Relaxed structures: InGaP2

A uniaxial stress strained InGaP2 along [0001]. Positive strain is tensile. The atoms and the rest of the lattice relaxed, so that the only stress is the imposed one.

InGaP2 (P3m1), -1% uniaxial strain along [0001], relaxed in PBEsol (Quantum ESPRESSO):
{"group": "P3m1", "cell": {"a": 3.993, "c": 6.523}, "sites": [["Ga", "1a", 0, 0, 0.5012], ["In", "1b", "1/3", "2/3", 0.9984], ["P", "1a", 0, 0, 0.1416], ["P", "1b", "1/3", "2/3", 0.6108]]}

InGaP2 (P3m1), +1% uniaxial strain along [0001], relaxed in PBEsol (Quantum ESPRESSO):
{"group": "P3m1", "cell": {"a": 3.975, "c": 6.655}, "sites": [["Ga", "1a", 0, 0, 0.4993], ["In", "1b", "1/3", "2/3", 0.9966], ["P", "1a", 0, 0, 0.1435], ["P", "1b", "1/3", "2/3", 0.6126]]}

InGaP2 (P3m1), +2% uniaxial strain along [0001], relaxed in PBEsol (Quantum ESPRESSO):
{"group": "P3m1", "cell": {"a": 3.968, "c": 6.721}, "sites": [["Ga", "1a", 0, 0, 0.4986], ["In", "1b", "1/3", "2/3", 0.9958], ["P", "1a", 0, 0, 0.1443], ["P", "1b", "1/3", "2/3", 0.6133]]}

InGaP2 (P3m1), +2% uniaxial strain along [0001], other dimensions held, relaxed in PBEsol (Quantum ESPRESSO):
{"group": "P3m1", "cell": {"a": 3.984, "c": 6.721}, "sites": [["Ga", "1a", 0, 0, 0.4987], ["In", "1b", "1/3", "2/3", 0.9964], ["P", "1a", 0, 0, 0.1438], ["P", "1b", "1/3", "2/3", 0.6131]]}
